Relaxed structures from a DFT study of interstitial Al in Si3N4 (P31c)

They can include metastable forms and reference structures, such as a clean host or a free molecule. Learned potentials proposed many of the starting structures, and made any amorphous part.

A periodic cell (AlN48Si36, charge +3), relaxed in r2SCAN:
85
Lattice="3.8763 -6.7139 5.6197 -7.7525 0 5.6197 -3.8763 -6.7139 -5.6197" pbc="T T T"
N -3.87 -6.704 -3.972
N -2.626 -8.841 -2.596
N -6.328 -6.71 -2.574
N -2.625 -4.607 -2.566
N -1.655 -11.118 -1.277
N -5.016 -9.342 -1.279
N -5.604 -4.4 -1.257
N -1.116 -2.674 -1.251
Si -3.553 -8.421 -1.169
N -3.885 -6.719 -1.151
N -1.023 -6.402 -1.247
N -8.704 -6.272 -1.167
Si -5.504 -6.133 -1.171
Si -2.57 -5.596 -1.132
Si -1.374 -9.987 -0.003
Si -6.125 -9.677 -0.007
Si -7.962 -7.456 -0.041
Si -0.223 -7.276 0.041
Si -5.188 -3.263 0.001
Si -2.288 -2.904 0.03
N -2.63 -8.825 0.221
N -2.665 -4.585 0.237
N -6.424 -6.648 0.251
Al -8.337 -5.116 0.522
N -1.131 -10.799 1.529
N -5.582 -9.024 1.523
N -1.031 -7.023 1.549
N -8.776 -6.937 1.478
N -5.036 -4.115 1.524
N -1.655 -2.321 1.541
Si -10.335 -7.839 1.64
Si -2.562 -7.833 1.647
Si -5.506 -7.296 1.648
N -3.891 -6.718 1.646
Si 0.304 -11.727 1.691
Si -3.554 -5.023 1.659
Si -1.627 -0.592 1.651
N -7.786 -4.521 2.291
N -3.864 -11.177 2.473
N 0.014 -4.484 2.512
Si -4.059 -12.851 2.781
Si -2.292 -10.522 2.803
Si -5.216 -10.151 2.796
Si -0.216 -6.173 2.828
Si -6.157 -3.819 2.783
Si 1.585 -3.835 2.809
Si -1.342 -3.459 2.814
Si -9.15 -3.411 2.845
Si -7.955 -6.251 2.892
N -6.51 -11.303 3.028
N -2.66 -8.847 3.03
N -6.334 -6.742 3.05
N 1.427 -6.707 3.046
N -2.63 -4.609 3.043
N -6.557 -2.157 3.023
N -5.655 -4.435 4.327
Si -6.498 -12.297 4.405
N -4.984 -9.404 4.383
N -1.019 -6.427 4.359
Si -3.53 -8.414 4.456
N -3.874 -6.724 4.462
Si -5.503 -6.167 4.469
Si 2.231 -6.136 4.465
Si -2.542 -5.616 4.455
Si -7.428 -1.715 4.455
N -7.764 -8.966 5.299
N 0.029 -8.95 5.318
N -3.848 -2.353 5.25
Si -6.192 -9.52 5.625
Si -0.208 -7.264 5.638
Si -5.246 -3.335 5.61
N -6.317 -6.785 5.845
N -6.435 -2.074 5.812
N -6.354 -11.308 5.9
N -2.625 -8.855 5.853
N 1.431 -6.73 5.859
N -2.631 -4.623 5.856
N -5.033 -4.117 7.14
N -5.56 -9.028 7.171
N -1.021 -7.037 7.192
Si -2.556 -7.843 7.263
Si -5.496 -7.284 7.289
N -3.867 -6.724 7.282
Si -3.559 -5.029 7.252
N -3.875 -6.723 10.089

A periodic cell (AlN48Si36, charge +1), relaxed in r2SCAN:
85
Lattice="3.8763 -6.7139 5.6197 -7.7525 0 5.6197 -3.8763 -6.7139 -5.6197" pbc="T T T"
N -3.896 -6.712 -3.983
N -2.679 -8.853 -2.614
N -6.332 -6.707 -2.596
N -2.623 -4.611 -2.599
N -1.684 -11.103 -1.289
N -5.043 -9.335 -1.293
N -8.779 -6.413 -1.292
N -1.021 -6.422 -1.286
N -5.562 -4.407 -1.28
N -1.161 -2.615 -1.282
Si -3.578 -8.419 -1.177
N -3.879 -6.72 -1.171
Si -5.511 -6.139 -1.178
Si -2.567 -5.597 -1.173
Si -1.392 -10.012 0.033
Si -6.171 -9.611 -0.009
Si -7.98 -7.254 -0.008
Si -0.222 -7.223 0.034
Si -5.228 -3.275 -0.01
Si -2.308 -2.892 -0.011
N -2.633 -8.827 0.207
N -6.334 -6.733 0.212
N -2.66 -4.582 0.208
N -1.152 -10.802 1.545
N -5.475 -9.027 1.491
N -1.03 -7.034 1.544
N -8.832 -6.942 1.493
N -5.032 -4.089 1.523
N -1.698 -2.315 1.521
Si 0.316 -11.734 1.64
Si -10.339 -7.822 1.612
Si -2.57 -7.842 1.641
Si -5.481 -7.283 1.613
N -3.866 -6.704 1.637
Si -3.561 -5.004 1.633
Si -1.644 -0.584 1.633
N -3.862 -11.21 2.49
N -7.747 -4.455 2.49
N -0.026 -4.484 2.489
Si -4.094 -12.897 2.798
Si -2.303 -10.543 2.821
Si -5.193 -10.168 2.782
Si -0.229 -6.168 2.82
Si -7.985 -6.127 2.784
Si 1.54 -3.852 2.782
Si -6.17 -3.812 2.799
Si -9.105 -3.439 2.819
Si -1.371 -3.439 2.798
N -6.503 -11.324 3.005
N -2.682 -8.857 3.023
N -6.33 -6.686 3.006
N 1.422 -6.681 3.021
N -2.643 -4.597 3.023
N -6.536 -2.131 3.025
Al -7.755 -8.955 3.224
N -5.055 -9.336 4.332
N -1.034 -6.412 4.341
N -5.564 -4.398 4.327
Si -6.43 -12.319 4.442
Si -3.566 -8.412 4.448
N -3.882 -6.715 4.449
Si -5.504 -6.125 4.442
Si 2.249 -6.14 4.448
Si -2.563 -5.593 4.441
Si -7.439 -1.704 4.442
N -7.756 -8.955 5.308
N -0.002 -8.954 5.292
N -3.878 -2.24 5.359
Si -0.223 -7.269 5.611
Si -5.238 -3.285 5.612
Si -6.145 -9.629 5.653
N -6.551 -11.297 5.826
N -2.64 -8.839 5.829
N -6.328 -6.739 5.826
N 1.417 -6.727 5.829
N -2.666 -4.583 5.83
N -6.513 -2.121 5.83
N -1.028 -7.029 7.142
N -5.083 -4.181 7.112
N -5.577 -9.026 7.164
Si -3.567 -5.045 7.232
Si -2.555 -7.848 7.253
Si -5.508 -7.288 7.26
N -3.875 -6.734 7.257
N -3.875 -6.715 10.068

A periodic cell (AlN48Si36, charge -1), relaxed in r2SCAN:
85
Lattice="3.8763 -6.7139 5.6197 -7.7525 0 5.6197 -3.8763 -6.7139 -5.6197" pbc="T T T"
N -3.955 -6.672 -4.016
N -2.864 -8.744 -2.644
N -6.356 -6.702 -2.593
N -2.675 -4.594 -2.592
N -5.07 -9.31 -1.26
N -8.792 -6.413 -1.317
N -5.603 -4.4 -1.276
N -1.173 -2.643 -1.297
N -1.745 -11.185 -1.182
Si -3.62 -8.372 -1.17
N -1.059 -6.342 -1.191
Si -5.542 -6.129 -1.171
Si -2.588 -5.561 -1.159
N -3.915 -6.673 -1.149
Si -1.409 -10.03 0.031
Si -6.193 -9.596 0.011
Si -8.02 -7.247 0.002
Si -0.212 -7.211 0.023
Si -5.224 -3.287 -0.003
Si -2.306 -2.882 -0.008
N -2.633 -8.808 0.197
N -6.354 -6.74 0.212
N -2.681 -4.55 0.219
N -8.947 -6.883 1.408
N -5.532 -9.003 1.533
N -5.022 -4.093 1.519
N -1.693 -2.321 1.528
Si 0.297 -11.718 1.637
N -1.164 -10.774 1.566
Si -10.404 -7.787 1.57
Si -2.522 -7.82 1.633
Si -5.447 -7.245 1.617
N -0.977 -7.024 1.564
N -3.813 -6.697 1.61
Si -3.539 -4.988 1.647
Si -1.665 -0.595 1.643
N -3.879 -11.199 2.478
N -7.786 -4.595 2.52
N 0.118 -4.427 2.541
Si -4.111 -12.894 2.784
Si -2.317 -10.531 2.82
Si -5.217 -10.165 2.784
Si -0.156 -6.104 2.813
Si -6.216 -3.95 2.788
Si 1.824 -3.675 2.844
Si -9.085 -3.513 2.805
Si -1.257 -3.43 2.808
Si -7.93 -6.433 2.852
N -6.12 -6.448 2.946
N -6.522 -11.318 2.995
N -2.679 -8.845 3.013
N 1.449 -6.729 3.021
N -2.566 -4.595 3.009
N -6.567 -2.215 2.998
Al -7.972 -8.846 3.261
N -5.051 -9.33 4.325
N -0.989 -6.401 4.332
N -5.535 -4.37 4.334
Si -6.453 -12.324 4.435
Si -3.556 -8.403 4.443
Si -2.503 -5.579 4.433
Si -7.445 -1.747 4.416
N -3.818 -6.7 4.469
Si 2.239 -6.178 4.46
Si -5.434 -6.082 4.455
N -7.78 -8.959 5.294
N -0.01 -8.964 5.279
N -3.902 -2.237 5.391
Si -6.161 -9.62 5.637
Si -0.227 -7.285 5.6
Si -5.255 -3.3 5.629
N -6.577 -11.287 5.81
N -2.635 -8.854 5.818
N -6.292 -6.791 5.789
N 1.405 -6.78 5.837
N -2.611 -4.583 5.828
N -6.546 -2.145 5.821
N -5.097 -4.337 7.004
N -1.031 -7.053 7.138
N -5.565 -9.061 7.153
Si -3.562 -5.073 7.195
Si -2.552 -7.898 7.262
Si -5.488 -7.315 7.253
N -3.846 -6.771 7.258
N -3.874 -6.747 10.057

A periodic cell (AlN48Si36, charge -3), relaxed in r2SCAN:
85
Lattice="3.8763 -6.7139 5.6197 -7.7525 0 5.6197 -3.8763 -6.7139 -5.6197" pbc="T T T"
N -3.979 -6.67 -4.029
N -3 -8.773 -2.694
N -6.408 -6.634 -2.628
N -2.689 -4.609 -2.611
N -5.079 -9.31 -1.284
N -8.783 -6.476 -1.283
N -5.608 -4.377 -1.305
N -1.163 -2.687 -1.305
N -1.728 -11.21 -1.184
Si -3.64 -8.362 -1.178
N -3.947 -6.661 -1.161
N -1.077 -6.341 -1.184
Si -5.58 -6.1 -1.205
Si -2.601 -5.568 -1.175
Si -1.39 -10.018 0.002
Si -6.148 -9.595 0.023
Si -8.002 -7.26 0.023
Si -0.213 -7.229 0.002
Si -5.202 -3.294 -0.023
Si -2.301 -2.876 -0.023
N -2.601 -8.782 0.157
N -6.359 -6.692 0.201
N -2.681 -4.539 0.196
N -5.352 -8.934 1.406
N -8.97 -6.904 1.408
N -5.003 -4.095 1.509
N -1.706 -2.306 1.509
Si 0.263 -11.712 1.617
N -1.203 -10.771 1.552
Si -10.428 -7.801 1.565
Si -2.509 -7.813 1.616
Si -5.403 -7.225 1.565
N -0.96 -7.015 1.551
N -3.772 -6.659 1.59
Si -3.505 -4.967 1.642
Si -1.702 -0.572 1.642
N -3.99 -11.102 2.52
N -7.777 -4.637 2.519
N 0.148 -4.436 2.519
Si -4.218 -12.782 2.782
Si -2.405 -10.515 2.796
Si -0.137 -6.102 2.796
Si -6.207 -3.999 2.781
Si -9.078 -3.559 2.796
Si -1.192 -3.398 2.782
N -6.413 -11.659 2.928
Si -5.565 -10.006 2.871
Si -7.939 -6.552 2.872
N -6.084 -6.455 2.925
Si 1.885 -3.618 2.871
N -2.635 -8.809 3.008
N 1.456 -6.757 3.01
N -2.525 -4.574 2.991
N -6.561 -2.253 2.992
Al -7.75 -8.963 3.265
N -0.971 -6.396 4.316
N -5.508 -4.388 4.336
Si -6.448 -12.419 4.443
N -4.938 -9.34 4.437
Si -3.508 -8.405 4.444
Si 2.242 -6.201 4.446
Si -5.407 -6.108 4.442
Si -2.478 -5.559 4.415
Si -7.437 -1.802 4.415
N -3.781 -6.693 4.459
N -7.75 -8.964 5.33
N 0.004 -8.963 5.251
N -3.873 -2.249 5.425
Si -6.139 -9.642 5.624
Si -0.238 -7.289 5.598
Si -5.22 -3.32 5.643
N -6.603 -11.31 5.779
N -2.577 -8.849 5.815
N -6.289 -6.797 5.776
N 1.391 -6.784 5.817
N -2.6 -4.588 5.822
N -6.533 -2.181 5.821
N -5.045 -4.338 7.027
N -1.03 -7.061 7.13
N -5.579 -9.103 7.172
Si -5.499 -7.362 7.237
N -3.868 -6.845 7.211
Si -3.54 -5.15 7.186
Si -2.535 -7.923 7.263
N -3.891 -6.821 10.081

A periodic cell (AlN48Si36, charge -2, atomic moments summing to 0.4 μB), relaxed in r2SCAN:
85
Lattice="3.8763 -6.7139 5.6197 -7.7525 0 5.6197 -3.8763 -6.7139 -5.6197" pbc="T T T"
N -3.969 -6.668 -4.019
N -2.946 -8.757 -2.673
N -6.383 -6.658 -2.609
N -2.686 -4.597 -2.598
N -5.079 -9.306 -1.271
N -8.792 -6.439 -1.298
N -5.611 -4.382 -1.287
N -1.171 -2.662 -1.294
N -1.739 -11.19 -1.179
Si -3.632 -8.363 -1.175
N -3.933 -6.663 -1.153
N -1.071 -6.334 -1.182
Si -5.561 -6.108 -1.184
Si -2.597 -5.56 -1.163
Si -1.402 -10.017 0.019
Si -6.175 -9.592 0.014
Si -8.017 -7.25 0.016
Si -0.217 -7.216 0.015
Si -5.216 -3.287 -0.008
Si -2.308 -2.877 -0.011
N -2.622 -8.79 0.179
N -6.361 -6.713 0.206
N -2.687 -4.541 0.212
N -8.963 -6.885 1.408
N -5.442 -8.968 1.467
N -5.016 -4.089 1.52
N -1.705 -2.308 1.523
Si 0.274 -11.713 1.631
N -1.192 -10.771 1.562
Si -10.416 -7.79 1.572
Si -2.518 -7.811 1.626
Si -5.431 -7.231 1.593
N -0.972 -7.013 1.561
N -3.798 -6.675 1.603
Si -3.526 -4.975 1.649
Si -1.684 -0.579 1.645
N -3.951 -11.138 2.517
N -7.788 -4.618 2.526
N 0.135 -4.426 2.537
Si -4.156 -12.832 2.789
Si -2.368 -10.516 2.811
Si -5.389 -10.086 2.836
Si -0.149 -6.096 2.808
Si -6.217 -3.974 2.79
Si -9.084 -3.532 2.807
Si -1.225 -3.411 2.797
Si -7.937 -6.494 2.866
N -6.101 -6.444 2.937
Si 1.861 -3.632 2.863
N -6.493 -11.483 2.967
N -2.661 -8.819 3.014
N 1.449 -6.738 3.019
N -2.549 -4.581 3.003
N -6.567 -2.232 2.999
Al -7.811 -8.913 3.265
N -0.984 -6.393 4.328
N -5.525 -4.376 4.34
Si -6.456 -12.369 4.442
N -4.988 -9.339 4.397
Si -2.495 -5.566 4.426
Si -7.445 -1.77 4.419
Si -3.53 -8.4 4.452
N -3.804 -6.694 4.468
Si 2.236 -6.183 4.456
Si -5.424 -6.091 4.453
N -7.763 -8.957 5.322
N -0.006 -8.957 5.273
N -3.892 -2.239 5.413
Si -6.152 -9.628 5.641
Si -0.235 -7.28 5.603
Si -5.243 -3.305 5.638
N -6.595 -11.295 5.798
N -2.605 -8.845 5.825
N -6.293 -6.793 5.787
N 1.395 -6.775 5.832
N -2.612 -4.58 5.826
N -6.542 -2.157 5.822
N -5.079 -4.332 7.017
N -1.033 -7.046 7.141
N -5.573 -9.078 7.17
N -3.86 -6.804 7.24
Si -3.562 -5.11 7.19
Si -2.545 -7.905 7.27
Si -5.496 -7.336 7.25
N -3.887 -6.78 10.07

A periodic cell (AlN48Si36, atomic moments summing to 0.4 μB), relaxed in r2SCAN:
85
Lattice="3.8763 -6.7139 5.6197 -7.7525 0 5.6197 -3.8763 -6.7139 -5.6197" pbc="T T T"
N -3.925 -6.692 -3.995
N -2.753 -8.8 -2.626
N -6.344 -6.704 -2.596
N -2.656 -4.596 -2.592
N -5.053 -9.322 -1.281
N -8.789 -6.413 -1.309
N -5.585 -4.404 -1.277
N -1.166 -2.63 -1.289
N -1.726 -11.151 -1.226
Si -3.595 -8.396 -1.171
N -3.895 -6.698 -1.162
N -1.037 -6.381 -1.239
Si -5.525 -6.134 -1.176
Si -2.576 -5.578 -1.168
Si -1.403 -10.024 0.037
Si -6.179 -9.599 0
Si -7.996 -7.247 -0.009
Si -0.215 -7.221 0.027
Si -5.227 -3.283 -0.005
Si -2.305 -2.887 -0.008
N -2.632 -8.817 0.205
N -6.34 -6.739 0.209
N -2.667 -4.567 0.214
N -8.891 -6.898 1.439
N -5.498 -9.013 1.508
N -5.029 -4.093 1.523
N -1.69 -2.32 1.526
Si 0.304 -11.725 1.641
N -1.164 -10.793 1.558
Si -10.368 -7.798 1.591
Si -2.542 -7.83 1.639
Si -5.459 -7.264 1.613
N -1 -7.026 1.554
N -3.835 -6.699 1.622
Si -3.55 -4.995 1.64
Si -1.654 -0.592 1.64
N -3.876 -11.202 2.485
N -7.771 -4.535 2.511
N 0.054 -4.454 2.52
Si -4.103 -12.892 2.789
Si -2.315 -10.537 2.823
Si -5.211 -10.161 2.783
Si -7.954 -6.281 2.815
Si -0.189 -6.137 2.817
Si -6.2 -3.879 2.793
Si 1.672 -3.777 2.816
Si -9.096 -3.479 2.813
Si -1.313 -3.439 2.802
N -6.519 -11.315 3
N -2.679 -8.85 3.019
N 1.436 -6.714 3.021
N -6.208 -6.547 2.966
N -2.601 -4.599 3.016
N -6.556 -2.174 3.009
Al -7.901 -8.899 3.25
N -5.054 -9.331 4.328
N -1.009 -6.406 4.337
N -5.548 -4.382 4.33
Si -6.444 -12.318 4.436
Si -3.562 -8.407 4.445
Si -5.465 -6.1 4.447
Si -2.529 -5.585 4.44
Si -7.442 -1.726 4.43
N -3.847 -6.705 4.46
Si 2.242 -6.165 4.453
N -7.771 -8.961 5.308
N -0.006 -8.962 5.289
N -3.889 -2.236 5.375
Si -6.155 -9.627 5.642
Si -0.224 -7.28 5.607
Si -5.246 -3.288 5.615
N -6.57 -11.293 5.818
N -2.637 -8.847 5.822
N -6.306 -6.772 5.804
N 1.412 -6.76 5.834
N -2.639 -4.579 5.831
N -6.525 -2.128 5.827
N -5.097 -4.262 7.049
N -1.031 -7.04 7.139
N -5.567 -9.048 7.156
Si -3.568 -5.057 7.214
Si -2.554 -7.872 7.256
Si -5.497 -7.307 7.256
N -3.862 -6.751 7.258
N -3.875 -6.732 10.062

A periodic cell (AlN48Si36, charge +2, atomic moments summing to 0.5 μB), relaxed in r2SCAN:
85
Lattice="3.8763 -6.7139 5.6197 -7.7525 0 5.6197 -3.8763 -6.7139 -5.6197" pbc="T T T"
N -3.864 -6.711 -3.973
N -2.639 -8.851 -2.591
N -6.324 -6.71 -2.584
N -2.632 -4.608 -2.565
N -1.675 -11.125 -1.275
N -5.025 -9.349 -1.275
N -1.027 -6.409 -1.25
N -5.528 -4.412 -1.287
Si -3.557 -8.432 -1.167
N -3.875 -6.733 -1.154
N -8.76 -6.394 -1.242
Si -5.493 -6.146 -1.178
N -1.136 -2.651 -1.246
Si -2.572 -5.601 -1.136
Si -1.381 -9.995 -0.002
Si -6.15 -9.658 -0.002
Si -7.968 -7.389 -0.027
Si -0.228 -7.277 0.031
Si -5.203 -3.277 -0.007
Si -2.299 -2.903 0.033
N -2.641 -8.838 0.227
N -6.372 -6.707 0.229
N -2.67 -4.588 0.239
Al -8.118 -4.775 0.468
N -1.132 -10.813 1.52
N -5.571 -9.037 1.524
N -8.771 -6.976 1.5
N -1.031 -7.03 1.547
N -5.05 -4.117 1.528
N -1.667 -2.322 1.545
Si -10.319 -7.844 1.644
Si -2.562 -7.844 1.649
Si -5.504 -7.309 1.646
Si -1.622 -0.591 1.647
Si 0.322 -11.732 1.672
N -3.885 -6.725 1.651
Si -3.562 -5.027 1.66
N -7.786 -4.51 2.403
N -3.865 -11.193 2.517
N 0.006 -4.489 2.506
Si -4.077 -12.882 2.796
Si -2.282 -10.54 2.807
Si -5.222 -10.155 2.803
Si -0.218 -6.176 2.823
Si -6.157 -3.822 2.815
Si 1.577 -3.837 2.811
Si -1.346 -3.458 2.816
Si -7.969 -6.243 2.872
Si -9.154 -3.416 2.862
N -6.509 -11.312 3.037
N -2.657 -8.858 3.032
N -6.333 -6.725 3.038
N 1.425 -6.712 3.039
N -2.634 -4.608 3.041
N -6.555 -2.154 3.028
N -5.038 -9.322 4.341
N -5.625 -4.43 4.347
Si -6.462 -12.322 4.42
Si -3.545 -8.411 4.447
N -1.021 -6.423 4.353
N -3.873 -6.72 4.462
Si -5.505 -6.165 4.464
Si 2.235 -6.142 4.462
Si -2.547 -5.609 4.458
Si -7.429 -1.712 4.463
N -7.777 -8.967 5.301
N 0.017 -8.956 5.321
N -3.862 -2.317 5.284
Si -6.204 -9.532 5.609
Si -0.211 -7.269 5.629
Si -5.238 -3.318 5.626
N -2.631 -8.85 5.843
N -6.323 -6.783 5.842
N -6.47 -2.104 5.832
N -6.369 -11.305 5.884
N 1.429 -6.739 5.852
N -2.643 -4.615 5.854
N -5.559 -9.042 7.163
N -1.021 -7.037 7.17
N -5.034 -4.119 7.153
Si -2.554 -7.845 7.262
Si -5.496 -7.293 7.28
N -3.868 -6.728 7.28
Si -3.558 -5.029 7.262
N -3.878 -6.722 10.092

A periodic cell (AlN48Si36, charge -5), relaxed in r2SCAN:
85
Lattice="3.8763 -6.7139 5.6197 -7.7525 0 5.6197 -3.8763 -6.7139 -5.6197" pbc="T T T"
N -4.087 -6.793 -3.973
N -2.69 -8.928 -2.627
N -6.407 -6.769 -2.617
N -2.623 -4.642 -2.636
N -5.366 -4.552 -1.394
N -1.728 -11.158 -1.281
N -4.985 -9.377 -1.305
N -3.711 -6.8 -1.279
N -8.973 -6.493 -1.335
Si -5.367 -6.27 -1.302
N -1.211 -2.696 -1.26
Si -3.481 -8.494 -1.166
Si -2.423 -5.679 -1.232
N -7.8 -8.785 -0.14
Si -1.128 -10.086 -0.006
Si -6.17 -9.327 0.009
Si -0.124 -7.316 -0.029
N -5.942 -7.173 -0.024
Si -2.412 -2.983 -0.023
Si -5.569 -3.476 0.076
N -2.512 -8.899 0.186
N -2.616 -4.689 0.193
Si -7.785 -6.963 0.366
Al -7.737 -4.544 0.497
N -0.998 -7.057 1.5
N -1.768 -2.385 1.505
N -1.208 -10.853 1.562
N -5.501 -9.046 1.592
Si -10.482 -7.853 1.633
Si -2.535 -7.888 1.598
N -9.188 -6.85 1.576
Si -3.515 -5.1 1.635
N -4.937 -4.127 1.643
Si -1.803 -0.656 1.599
Si 0.228 -11.833 1.658
Si -5.647 -7.296 1.685
N -3.843 -6.777 1.667
N -0.004 -4.509 2.441
N -7.711 -4.509 2.538
N -3.886 -11.197 2.634
Si -7.814 -6.374 2.604
Si -0.256 -6.183 2.787
Si 1.561 -3.872 2.806
Si -9.111 -3.481 2.81
Si -1.335 -3.458 2.792
Si -4.16 -12.898 2.908
Si -2.287 -10.574 2.853
Si -5.221 -10.118 2.87
Si -6.123 -3.842 2.864
N -2.6 -8.858 3.031
N 1.372 -6.692 3.035
N -2.585 -4.612 3.014
N -6.59 -2.153 3.002
N -6.548 -11.244 3.052
N -6.143 -6.561 3.165
N -5.012 -9.137 4.287
N -8.641 -6.472 4.296
N -1.035 -6.394 4.328
Si -6.551 -12.373 4.411
Si -3.522 -8.289 4.405
N -5.52 -4.292 4.43
Si -7.503 -1.75 4.444
N -3.811 -6.592 4.508
Si 2.147 -6.181 4.478
Si -2.512 -5.492 4.493
Si -5.422 -6.021 4.568
N -0.124 -9.103 5.332
N -7.576 -8.991 5.36
Si -0.411 -7.427 5.605
N -6.986 -11.349 5.728
Si -5.874 -9.847 5.715
Si -5.218 -3.142 5.684
N -2.49 -8.494 5.766
N 1.28 -6.847 5.79
N -2.661 -4.436 5.828
N -6.283 -6.665 5.902
N -6.63 -2.161 5.854
N -1.034 -6.976 7.186
Si -3.535 -4.912 7.246
N -5.042 -4.066 7.164
N -5.544 -8.965 7.258
Si -2.565 -7.747 7.3
Si -5.496 -7.256 7.303
N -3.879 -6.621 7.318
N -4 -6.79 10.051

A periodic cell (AlN48Si36, charge -4, atomic moments summing to 0.4 μB), relaxed in r2SCAN:
85
Lattice="3.8763 -6.7139 5.6197 -7.7525 0 5.6197 -3.8763 -6.7139 -5.6197" pbc="T T T"
N -3.927 -6.787 -3.994
N -6.312 -6.816 -2.654
N -2.614 -4.663 -2.652
N -2.683 -8.894 -2.612
N -9.129 -6.604 -1.369
N -5.32 -4.511 -1.385
N -1.737 -11.144 -1.296
N -4.997 -9.359 -1.291
N -0.98 -6.427 -1.264
N -1.213 -2.684 -1.258
Si -3.515 -8.456 -1.166
N -3.825 -6.777 -1.208
Si -5.542 -6.234 -1.208
Si -2.553 -5.646 -1.194
Si -1.189 -10.065 -0.016
Si -6.201 -9.39 -0.009
Si -0.157 -7.331 -0.013
Si -7.888 -6.837 -0.028
Si -2.408 -2.946 -0.013
Si -5.553 -3.43 0.062
N -2.53 -8.87 0.186
N -6.044 -7.097 0.186
N -2.649 -4.649 0.206
Al -7.745 -4.493 0.406
N -1.232 -10.853 1.548
N -0.984 -7.048 1.515
N -1.707 -2.38 1.488
Si 0.211 -11.799 1.649
N -5.494 -9.095 1.574
Si -10.327 -7.867 1.625
Si -2.483 -7.898 1.618
N -8.809 -7.106 1.603
Si -3.518 -5.049 1.647
N -4.956 -4.119 1.634
Si -1.676 -0.656 1.57
Si -5.391 -7.378 1.702
N -3.775 -6.761 1.692
N -7.757 -4.489 2.52
N -0.005 -4.487 2.45
N -3.877 -11.223 2.703
Si -7.971 -6.228 2.796
Si -0.259 -6.158 2.803
Si -6.157 -3.809 2.82
Si 1.562 -3.843 2.79
Si -9.144 -3.439 2.816
Si -1.33 -3.436 2.797
Si -2.281 -10.576 2.875
Si -5.221 -10.16 2.878
Si -4.081 -12.94 3.014
N -6.575 -11.247 3.041
N -2.6 -8.861 3.034
N -6.294 -6.656 2.998
N 1.363 -6.673 3.005
N -2.586 -4.592 3.017
N -6.628 -2.145 2.975
N -5.045 -9.097 4.245
N -1.039 -6.376 4.348
Si -6.629 -12.361 4.39
Si -3.534 -8.288 4.404
N -3.871 -6.592 4.428
Si -5.505 -6.081 4.446
N -5.592 -4.346 4.368
Si -7.501 -1.728 4.436
Si 2.121 -6.167 4.455
Si -2.541 -5.505 4.478
N -7.618 -8.997 5.338
N -3.906 -2.098 5.291
N -0.117 -9.058 5.356
Si -5.201 -3.164 5.599
N -6.947 -11.358 5.739
Si -5.89 -9.829 5.684
Si -0.377 -7.377 5.653
N -2.507 -8.46 5.763
N 1.322 -6.826 5.803
N -6.31 -6.688 5.832
N -2.685 -4.46 5.82
N -6.576 -2.131 5.822
N -5.05 -4.035 7.126
N -5.599 -8.958 7.245
N -1.01 -6.967 7.234
Si -3.566 -4.915 7.234
Si -2.554 -7.715 7.295
Si -5.517 -7.247 7.264
N -3.9 -6.616 7.29
N -4.048 -6.782 10.033

A periodic cell (AlN48Si36, charge +3), relaxed in r2SCAN:
85
Lattice="3.8763 -6.7139 5.6197 -7.7525 0 5.6197 -3.8763 -6.7139 -5.6197" pbc="T T T"
N -3.862 -6.711 -3.975
N -2.586 -8.867 -2.554
N -6.321 -6.699 -2.59
N -2.618 -4.62 -2.603
N -1.706 -11.137 -1.281
N -5.016 -9.355 -1.262
N -8.777 -6.382 -1.26
N -1.038 -6.386 -1.281
N -5.554 -4.396 -1.287
N -1.173 -2.614 -1.287
Si -3.564 -8.409 -1.152
N -3.874 -6.719 -1.168
Si -5.496 -6.124 -1.179
Si -2.579 -5.579 -1.161
Si -1.385 -10.008 -0.026
Si -6.211 -9.626 -0.042
Si -7.942 -7.282 -0.042
Si -0.223 -7.231 -0.026
Si -5.227 -3.277 0.006
Si -2.307 -2.891 0.005
N -2.63 -8.837 0.218
N -6.325 -6.729 0.212
N -2.67 -4.583 0.225
N -1.12 -10.749 1.516
N -0.997 -7.092 1.517
N -5.05 -4.117 1.537
N -1.663 -2.317 1.534
Si 0.317 -11.717 1.643
Si -10.356 -7.87 1.637
Si -2.555 -7.85 1.644
Si -5.516 -7.244 1.638
N -3.882 -6.734 1.645
Si -3.57 -5.014 1.64
Si -1.631 -0.588 1.641
N -5.844 -9.021 1.651
N -8.651 -7.268 1.651
N -3.852 -11.2 2.459
N -0.025 -4.499 2.457
N -7.761 -4.45 2.458
Si -4.08 -12.893 2.804
Si -2.28 -10.528 2.807
Si -5.159 -10.186 2.835
Al -7.768 -8.962 2.81
Si -0.227 -6.196 2.807
Si -7.985 -6.089 2.834
Si 1.507 -3.877 2.835
Si -6.181 -3.802 2.804
Si -1.376 -3.453 2.803
Si -9.13 -3.425 2.806
N -2.692 -8.856 3.018
N 1.428 -6.672 3.016
N -2.643 -4.61 3.03
N -6.548 -2.125 3.031
N -6.54 -11.239 3.066
N -6.382 -6.755 3.065
N -5.014 -9.338 4.338
N -1.03 -6.421 4.334
Si -2.557 -5.611 4.441
N -5.595 -4.412 4.359
Si -7.459 -1.7 4.441
Si -6.447 -12.312 4.468
Si -3.543 -8.411 4.46
N -3.882 -6.719 4.453
Si 2.239 -6.161 4.459
Si -5.5 -6.142 4.469
N -7.756 -8.954 4.964
N -3.879 -2.241 5.221
N -0.002 -8.954 5.332
Si -6.152 -9.624 5.593
Si -0.225 -7.267 5.626
Si -5.233 -3.241 5.576
N -6.545 -11.288 5.838
N -2.634 -8.83 5.845
N -6.339 -6.738 5.838
N 1.422 -6.737 5.845
N -2.666 -4.589 5.832
N -6.519 -2.115 5.832
N -5.644 -9.024 7.136
N -1.043 -6.998 7.156
Si -2.558 -7.834 7.26
Si -5.522 -7.297 7.263
N -3.891 -6.705 7.265
Si -3.516 -5.035 7.257
N -4.893 -3.861 7.271
N -3.878 -6.712 10.072
